Relaxed structures: AgZn5

The crystal structure of AgZn5 was changed from P-62m to P4/mmm, F-43m or Cmmm. The composition was held, and the atoms and the lattice relaxed within each structure's symmetry.

AgZn5 (P-62m), relaxed in PBEsol (our DFT code):
{"group": "P-62m", "cell": {"a": 4.791, "c": 4.306}, "sites": [["Ag", "1a", 0, 0, 0], ["Zn", "2c", "1/3", "2/3", 0], ["Zn", "3g", 0, 0.3446, 0.5]]}

AgZn5 (P-62m), relaxed in SOGGA (VASP):
{"group": "P-62m", "cell": {"a": 4.767, "c": 4.295}, "sites": [["Ag", "1a", 0, 0, 0], ["Zn", "2c", "1/3", "2/3", 0], ["Zn", "3g", 0, 0.3443, 0.5]]}

AgZn5 (P-62m), relaxed in HSE12s (our DFT code):
{"group": "P-62m", "cell": {"a": 4.938, "c": 4.367}, "sites": [["Ag", "1a", 0, 0, 0], ["Zn", "2c", "1/3", "2/3", 0], ["Zn", "3g", 0, 0.3463, 0.5]]}

AgZn5 (P-62m), relaxed in HSE06 (our DFT code):
{"group": "P-62m", "cell": {"a": 4.916, "c": 4.347}, "sites": [["Ag", "1a", 0, 0, 0], ["Zn", "2c", "1/3", "2/3", 0], ["Zn", "3g", 0, 0.3472, 0.5]]}

AgZn5 (P-62m), relaxed in LDA (SIESTA):
{"group": "P-62m", "cell": {"a": 4.679, "c": 4.223}, "sites": [["Ag", "1a", 0, 0, 0], ["Zn", "2c", "1/3", "2/3", 0], ["Zn", "3g", 0, 0.3503, 0.5]]}

AgZn5 (P4/mmm), relaxed in r2SCAN (our DFT code):
{"group": "P4/mmm", "cell": {"a": 2.796, "c": 11.287}, "sites": [["Ag", "1a", 0, 0, 0], ["Zn", "1d", 0.5, 0.5, 0.5], ["Zn", "2g", 0, 0, 0.3374], ["Zn", "2h", 0.5, 0.5, 0.1779]]}

AgZn5 (P4/mmm), relaxed in PBEsol (our DFT code):
{"group": "P4/mmm", "cell": {"a": 2.782, "c": 11.215}, "sites": [["Ag", "1a", 0, 0, 0], ["Zn", "1d", 0.5, 0.5, 0.5], ["Zn", "2g", 0, 0, 0.3367], ["Zn", "2h", 0.5, 0.5, 0.1765]]}

AgZn5 (P4/mmm), relaxed in SOGGA (VASP):
{"group": "P4/mmm", "cell": {"a": 2.771, "c": 11.156}, "sites": [["Ag", "1a", 0, 0, 0], ["Zn", "1d", 0.5, 0.5, 0.5], ["Zn", "2g", 0, 0, 0.3365], ["Zn", "2h", 0.5, 0.5, 0.1759]]}

AgZn5 (P4/mmm), relaxed in HSE12s (our DFT code):
{"group": "P4/mmm", "cell": {"a": 2.883, "c": 11.281}, "sites": [["Ag", "1a", 0, 0, 0], ["Zn", "1d", 0.5, 0.5, 0.5], ["Zn", "2g", 0, 0, 0.3352], ["Zn", "2h", 0.5, 0.5, 0.1746]]}

AgZn5 (P4/mmm), relaxed in HSE06 (our DFT code):
{"group": "P4/mmm", "cell": {"a": 2.869, "c": 11.233}, "sites": [["Ag", "1a", 0, 0, 0], ["Zn", "1d", 0.5, 0.5, 0.5], ["Zn", "2g", 0, 0, 0.3354], ["Zn", "2h", 0.5, 0.5, 0.1752]]}

AgZn5 (F-43m), unstable to distortion according to a learned potential, relaxed in PBEsol (our DFT code):
{"group": "F-43m", "cell": {"a": 7.038}, "sites": [["Ag", "4a", 0, 0, 0], ["Zn", "4c", 0.25, 0.25, 0.25], ["Zn", "16e", 0.125, 0.125, 0.625]]}

AgZn5 (F-43m), unstable to distortion according to a learned potential, relaxed in SOGGA (VASP):
{"group": "F-43m", "cell": {"a": 7.009}, "sites": [["Ag", "4a", 0, 0, 0], ["Zn", "4c", 0.25, 0.25, 0.25], ["Zn", "16e", 0.125, 0.125, 0.625]]}

AgZn5 (F-43m), unstable to distortion according to a learned potential, relaxed in HSE12s (our DFT code):
{"group": "F-43m", "cell": {"a": 7.225}, "sites": [["Ag", "4a", 0, 0, 0], ["Zn", "4c", 0.25, 0.25, 0.25], ["Zn", "16e", 0.125, 0.125, 0.625]]}

AgZn5 (F-43m), unstable to distortion according to a learned potential, relaxed in HSE06 (our DFT code):
{"group": "F-43m", "cell": {"a": 7.189}, "sites": [["Ag", "4a", 0, 0, 0], ["Zn", "4c", 0.25, 0.25, 0.25], ["Zn", "16e", 0.125, 0.125, 0.625]]}

AgZn5 (Cmmm), relaxed in PBEsol (our DFT code):
{"group": "Cmmm", "cell": {"a": 3.84, "b": 11.769, "c": 3.821}, "sites": [["Ag", "2a", 0, 0, 0], ["Zn", "2c", 0, 0.5, 0.5], ["Zn", "4i", 0, 0.3309, 0], ["Zn", "4j", 0, 0.1713, 0.5]]}

AgZn5 (Cmmm), relaxed in SOGGA (VASP):
{"group": "Cmmm", "cell": {"a": 3.833, "b": 11.695, "c": 3.797}, "sites": [["Ag", "2a", 0, 0, 0], ["Zn", "2c", 0, 0.5, 0.5], ["Zn", "4i", 0, 0.3309, 0], ["Zn", "4j", 0, 0.1712, 0.5]]}

AgZn5 (Cmmm), relaxed in HSE12s (our DFT code):
{"group": "Cmmm", "cell": {"a": 3.936, "b": 11.958, "c": 3.973}, "sites": [["Ag", "2a", 0, 0, 0], ["Zn", "2c", 0, 0.5, 0.5], ["Zn", "4i", 0, 0.3304, 0], ["Zn", "4j", 0, 0.1708, 0.5]]}

AgZn5 (Cmmm), relaxed in HSE06 (our DFT code):
{"group": "Cmmm", "cell": {"a": 3.926, "b": 11.888, "c": 3.945}, "sites": [["Ag", "2a", 0, 0, 0], ["Zn", "2c", 0, 0.5, 0.5], ["Zn", "4i", 0, 0.3303, 0], ["Zn", "4j", 0, 0.1712, 0.5]]}

AgZn5 (Cmmm), relaxed in LDA (SIESTA):
{"group": "Cmmm", "cell": {"a": 3.757, "b": 11.48, "c": 3.724}, "sites": [["Ag", "2a", 0, 0, 0], ["Zn", "2c", 0, 0.5, 0.5], ["Zn", "4i", 0, 0.33, 0], ["Zn", "4j", 0, 0.1725, 0.5]]}
